Relaxed structures: WMoS3Se

One point defect at a time was put into WMoS3Se: S vacancy (site 1 of 3); Se vacancy; W-on-Mo antisite. The perfect cell has 24 atoms. Its lattice was held, and the atoms relaxed.

A neutral S vacancy (site 1 of 3) in WMoS3Se (P3m1), 24-atom cell, relaxed in PBE+D3(BJ) (VASP):
{"group": "P3m1", "cell": {"a": 6.366, "c": 12.25}, "sites": [["Mo", "1a", 0, 0, 0.7472], ["Mo", "3d", 0.5, 0, 0.7468], ["S", "1c", "2/3", "1/3", 0.6198], ["S", "1c", "2/3", "1/3", 0.8736], ["S", "3d", 0.1663, 0.3325, 0.62], ["S", "3d", 0.1669, 0.3337, 0.8737], ["S", "3d", 0.5004, 0.0007, 0.384], ["Se", "1a", 0, 0, 0.1137], ["Se", "3d", 0.0048, 0.5024, 0.1186], ["W", "1c", "2/3", "1/3", 0.2589], ["W", "3d", 0.1612, 0.3224, 0.2578]]}
